Relaxed structures: Ag2ZnSiO4

Biaxial strain was applied to Ag2ZnSiO4 in the (001) plane. Positive strain is tensile. The atoms and the rest of the lattice relaxed, so that the only stress is the imposed one.

Ag2ZnSiO4 (Pc), relaxed in r2SCAN (VASP):
{"group": "Pc", "cell": {"a": 5.475, "b": 5.459, "c": 8.784, "beta": 127.54}, "sites": [["Ag", "2a", 0.7554, 0.297, 0.2546], ["Ag", "2a", 0.9735, 0.1997, 0.9891], ["O", "2a", 0.2056, 0.2065, 0.5586], ["O", "2a", 0.3502, 0.4013, 0.2782], ["O", "2a", 0.5011, 0.1539, 0.9386], ["O", "2a", 0.9105, 0.29, 0.7084], ["Si", "2a", 0.2408, 0.3117, 0.7457], ["Zn", "2a", 0.494, 0.1919, 0.4977]]}

Ag2ZnSiO4 (Pc), relaxed in PBEsol (VASP):
{"group": "Pc", "cell": {"a": 5.517, "b": 5.386, "c": 8.736, "beta": 127.99}, "sites": [["Ag", "2a", 0.759, 0.3033, 0.2658], ["Ag", "2a", 0.9532, 0.1947, 0.9763], ["O", "2a", 0.2117, 0.2025, 0.5596], ["O", "2a", 0.3422, 0.3865, 0.2702], ["O", "2a", 0.5104, 0.1681, 0.9473], ["O", "2a", 0.9133, 0.292, 0.7073], ["Si", "2a", 0.2435, 0.3188, 0.7458], ["Zn", "2a", 0.4977, 0.1843, 0.4986]]}

Ag2ZnSiO4 (Pc), -1.6% biaxial strain in the (001) plane, relaxed in r2SCAN (VASP):
{"group": "Pc", "cell": {"a": 5.388, "b": 5.37, "c": 8.85, "beta": 126.61}, "sites": [["Ag", "2a", 0.7592, 0.2866, 0.2546], ["Ag", "2a", 0.9769, 0.2048, 0.9895], ["O", "2a", 0.2057, 0.2074, 0.5608], ["O", "2a", 0.35, 0.3955, 0.2774], ["O", "2a", 0.4981, 0.1565, 0.9363], ["O", "2a", 0.9058, 0.2918, 0.7094], ["Si", "2a", 0.24, 0.313, 0.7457], ["Zn", "2a", 0.4952, 0.1933, 0.4974]]}

Ag2ZnSiO4 (Pc), -1.6% biaxial strain in the (001) plane, relaxed in PBEsol (VASP):
{"group": "Pc", "cell": {"a": 5.429, "b": 5.3, "c": 8.788, "beta": 126.96}, "sites": [["Ag", "2a", 0.765, 0.2936, 0.2668], ["Ag", "2a", 0.9559, 0.1984, 0.9765], ["O", "2a", 0.2135, 0.2035, 0.5624], ["O", "2a", 0.3408, 0.3792, 0.2689], ["O", "2a", 0.506, 0.1731, 0.9455], ["O", "2a", 0.9079, 0.2947, 0.7073], ["Si", "2a", 0.2426, 0.3214, 0.7457], ["Zn", "2a", 0.4994, 0.1844, 0.498]]}

Ag2ZnSiO4 (Pc), -0.8% biaxial strain in the (001) plane, relaxed in r2SCAN (VASP):
{"group": "Pc", "cell": {"a": 5.431, "b": 5.414, "c": 8.817, "beta": 127.09}, "sites": [["Ag", "2a", 0.7578, 0.2923, 0.2552], ["Ag", "2a", 0.9748, 0.2018, 0.9888], ["O", "2a", 0.2063, 0.207, 0.5601], ["O", "2a", 0.3495, 0.3978, 0.2775], ["O", "2a", 0.4998, 0.156, 0.9378], ["O", "2a", 0.9081, 0.2909, 0.7086], ["Si", "2a", 0.2405, 0.3128, 0.7458], ["Zn", "2a", 0.4944, 0.1918, 0.4972]]}

Ag2ZnSiO4 (Pc), -0.8% biaxial strain in the (001) plane, relaxed in PBEsol (VASP):
{"group": "Pc", "cell": {"a": 5.473, "b": 5.343, "c": 8.762, "beta": 127.49}, "sites": [["Ag", "2a", 0.762, 0.2983, 0.2662], ["Ag", "2a", 0.9546, 0.1964, 0.9764], ["O", "2a", 0.2124, 0.2032, 0.5609], ["O", "2a", 0.3415, 0.3828, 0.2696], ["O", "2a", 0.5083, 0.1706, 0.9464], ["O", "2a", 0.9107, 0.2933, 0.7073], ["Si", "2a", 0.2431, 0.3202, 0.7458], ["Zn", "2a", 0.4984, 0.1843, 0.4983]]}

Ag2ZnSiO4 (Pc), +0.8% biaxial strain in the (001) plane, relaxed in r2SCAN (VASP):
{"group": "Pc", "cell": {"a": 5.519, "b": 5.501, "c": 8.751, "beta": 127.99}, "sites": [["Ag", "2a", 0.7529, 0.3032, 0.2545], ["Ag", "2a", 0.9722, 0.197, 0.9892], ["O", "2a", 0.2054, 0.2063, 0.5574], ["O", "2a", 0.3499, 0.4038, 0.2786], ["O", "2a", 0.5027, 0.153, 0.9396], ["O", "2a", 0.913, 0.2885, 0.7081], ["Si", "2a", 0.2411, 0.3112, 0.7457], ["Zn", "2a", 0.4938, 0.1906, 0.498]]}

Ag2ZnSiO4 (Pc), +0.8% biaxial strain in the (001) plane, relaxed in PBEsol (VASP):
{"group": "Pc", "cell": {"a": 5.561, "b": 5.429, "c": 8.712, "beta": 128.49}, "sites": [["Ag", "2a", 0.7554, 0.3094, 0.2653], ["Ag", "2a", 0.9518, 0.1927, 0.9762], ["O", "2a", 0.2108, 0.202, 0.5582], ["O", "2a", 0.3428, 0.3902, 0.2709], ["O", "2a", 0.5128, 0.1655, 0.9482], ["O", "2a", 0.9162, 0.2903, 0.7074], ["Si", "2a", 0.2441, 0.3173, 0.7458], ["Zn", "2a", 0.4971, 0.1844, 0.499]]}

Ag2ZnSiO4 (Pc), +1.6% biaxial strain in the (001) plane, relaxed in r2SCAN (VASP):
{"group": "Pc", "cell": {"a": 5.563, "b": 5.545, "c": 8.721, "beta": 128.44}, "sites": [["Ag", "2a", 0.7508, 0.3102, 0.255], ["Ag", "2a", 0.9704, 0.1946, 0.989], ["O", "2a", 0.2058, 0.2054, 0.5564], ["O", "2a", 0.3494, 0.4069, 0.2788], ["O", "2a", 0.5045, 0.1519, 0.941], ["O", "2a", 0.9153, 0.2866, 0.7075], ["Si", "2a", 0.2417, 0.31, 0.7457], ["Zn", "2a", 0.4931, 0.19, 0.4975]]}

Ag2ZnSiO4 (Pc), +1.6% biaxial strain in the (001) plane, relaxed in PBEsol (VASP):
{"group": "Pc", "cell": {"a": 5.605, "b": 5.472, "c": 8.69, "beta": 129.02}, "sites": [["Ag", "2a", 0.7509, 0.3162, 0.2647], ["Ag", "2a", 0.9506, 0.1908, 0.9759], ["O", "2a", 0.2097, 0.2013, 0.5565], ["O", "2a", 0.3435, 0.3941, 0.2717], ["O", "2a", 0.5156, 0.1626, 0.9492], ["O", "2a", 0.9193, 0.2884, 0.7077], ["Si", "2a", 0.245, 0.3155, 0.7459], ["Zn", "2a", 0.4965, 0.1848, 0.4994]]}

Ag2ZnSiO4 (Pc), +1.6% biaxial strain in the (001) plane, other dimensions held, relaxed in r2SCAN (VASP):
{"group": "Pc", "cell": {"a": 5.563, "b": 5.545, "c": 8.832, "beta": 127.94}, "sites": [["Ag", "2a", 0.7528, 0.3074, 0.2543], ["Ag", "2a", 0.9744, 0.1967, 0.9896], ["O", "2a", 0.2066, 0.2079, 0.5584], ["O", "2a", 0.348, 0.4057, 0.2796], ["O", "2a", 0.5014, 0.1522, 0.9383], ["O", "2a", 0.9136, 0.2855, 0.7074], ["Si", "2a", 0.2411, 0.31, 0.7458], ["Zn", "2a", 0.4933, 0.1907, 0.4977]]}

Ag2ZnSiO4 (Pc), +1.6% biaxial strain in the (001) plane, other dimensions held, relaxed in PBEsol (VASP):
{"group": "Pc", "cell": {"a": 5.605, "b": 5.472, "c": 8.789, "beta": 128.43}, "sites": [["Ag", "2a", 0.7538, 0.3115, 0.2634], ["Ag", "2a", 0.9552, 0.1941, 0.9781], ["O", "2a", 0.2094, 0.2036, 0.5578], ["O", "2a", 0.3437, 0.394, 0.2731], ["O", "2a", 0.5112, 0.162, 0.9458], ["O", "2a", 0.9173, 0.2875, 0.7078], ["Si", "2a", 0.2438, 0.3149, 0.7458], ["Zn", "2a", 0.4966, 0.1865, 0.4992]]}
